Orthorhombic HoMo3Ni9 from first principles

The starting structure is that of TbMo3Fe9 (Imm2), with Tb replaced by Ho, and Fe replaced by Ni.

Method
VASP relaxed the atoms and the lattice in PBE, with PBE PAW potentials (Ni_pv, Mo_pv, Ho_3), a 520 eV cutoff, Gaussian smearing of 0.1 eV and 6×6×6 k-points along the computed cell's own vectors. The spins are collinear and spin–orbit coupling is left out, so no moment has an orbital part. An atom's moment is the part within a sphere round it, so the atoms' moments needn't add up to the cell's.

Computing times, on virtual CPUs of a shared server
Method | k-points | Work | Runs | Total CPU time
PBE (VASP) | 6×6×6 | 1 cell of 13 atoms, relaxed | 5 | 6.3 h
A total includes any relaxation, mostly from another method's geometry, and further runs for band edges, spin states, other properties or references, whose cells and meshes can differ.

The 4f electrons of Ho are frozen in the core, as in Ho³⁺, so no computed moment includes theirs. By Hund's rules the free ion has 10 μB, from spin and orbit together, and a crystal's field can lower that. The PBE formation energy is against the pure elements, each relaxed by the same method, and has no fitted corrections. In a test on known compounds, such values lay typically 0.05 eV per atom from measured enthalpies, and over 0.18 in one case of ten. It doesn't show whether the crystal is stable against other compounds.

Structure
The crystal is orthorhombic, Imm2 (No. 44), with a = 4.703 Å, b = 8.490 Å, c = 8.494 Å. These and the sites are of the conventional cell, and the computed one has 13 atoms.

Element | Site | Position | Spin moment in PBE, without the 4f electrons of Ho (μB)
Ni | 8e | 0.2489, 0.2522, 0.2478 | 0.00
Ni | 2b | 0, 1/2, 0.2912 | 0.00
Ni | 2b | 1/2, 0, 0.2106 | 0.00
Ni | 4d | 0, 0.2769, 0.4978 | 0.00
Ni | 2a | 0, 0, 0.3613 | 0.00
Mo | 2a | 0, 0, 0.6469 | 0.00
Mo | 4d | 0, 0.3628, 0.9912 | 0.00
Ho | 2a | 0, 0, 0.0206 | 0.00

Results
Net spin moment of the 13-atom cell, without the 4f electrons of Ho: PBE gives 0.00 μB
Formation energy: PBE gives −0.160 eV/atom
Volume: PBE gives 13.04 Å³ per atom

In PBE the state given has no atom with a moment of 0.1 μB or more, and no gap or one of under 0.1 eV. Its spins started with sizes of 1.5 μB on Ni. The crystal was first relaxed from a start with parallel spins, and two other patterns of signs were then tried at that geometry. Both ended with much the same moments as the first. An order that wasn't tried may lie lower. The relaxation kept the symmetry of the atoms and their starting spins. Any distortions of under 0.02 Å were then averaged out.